Triclinic SrAu2SiS3Se from first principles

SrAu2SiS3Se was modelled from SrAg2SiS3Se (P1) by replacing Ag by Au.

How was it computed?
PBEsol: plane-wave DFT (our DFT code), gave the structure
HSE06: hybrid DFT (our DFT code), relaxed for itself
r2SCAN0+SOC: hybrid DFT (our DFT code), relaxed for itself

Computing times, on virtual CPUs of a shared AMD EPYC server
Method | k-points | One run
PBEsol (our DFT code) | 5×5×5 | 76 s on 1 CPU
r2SCAN (our DFT code) | 5×5×5 | 61 s on 1 CPU
TASK (GPAW) | 5×5×5 | not given
HSE06 (our DFT code) | 3×3×3 | 1.7 min on 1 CPU
r2SCAN0+SOC (our DFT code) | 3×3×3 | 2.5 min on 8 CPUs
One run is the wall time to compute the 8-atom cell from scratch, at fixed geometry with those k-points, plus any analysis of its bands, orbitals and charges, which differs between methods. Semilocal runs correct the energies, forces and stresses of HSE06 (our DFT code) and r2SCAN0+SOC (our DFT code) for a coarse k-mesh, and a single run's time leaves them out.

The cell's proportions changed by 26% as it relaxed. The r2SCAN0+SOC k-mesh misses a band edge, which was reached by a step of 0.63 eV along the PBEsol bands. The formation energy's elemental references include the S8 molecule. r2SCAN0 is a global hybrid on r2SCAN. r2SCAN0 typically makes a semiconductor's gap 0.7 eV too wide. The HSE06 k-mesh is coarse, which can put its gap about 0.05 eV off.

Where are the atoms?
Triclinic, P1 (No. 1), with a = 6.203 Å, b = 6.237 Å, c = 6.357 Å, α = 106.9°, β = 101.5°, γ = 119.2°
Si (0.484, 0.684, 0.179)
S (0.839, 0.706, 0.171), (0.500, 0.040, 0.192), (0.136, 0.331, 0.857)
Se (0.457, 0.656, 0.528)
Sr (0.506, 0.207, 0.691)
Au (0.986, 0, 0.995), (0.964, 0.367, 0.375)

What does the calculation predict?
Band gap (eV): PBEsol gives 0.75, HSE06 gives 2.18, r2SCAN0+SOC gives 2.53
Formation energy (eV/atom): PBEsol gives −0.782, HSE06 gives −0.878
Volume per atom (Å³): PBEsol gives 23.43, HSE06 gives 25.67, r2SCAN0+SOC gives 24.79
Bulk modulus (GPa): PBEsol gives 31, HSE06 gives 21

In PBEsol the gap is indirect; the valence edge is mainly Au s, Au d and S p.

What is known of its stability?
At 0 K, PBEsol finds no imaginary vibration at the zone centre, though the machine-learned potential PET-MAD-S 1.6 finds it unstable, with imaginary vibration in a supercell of 64 atoms (down to 33i cm⁻¹).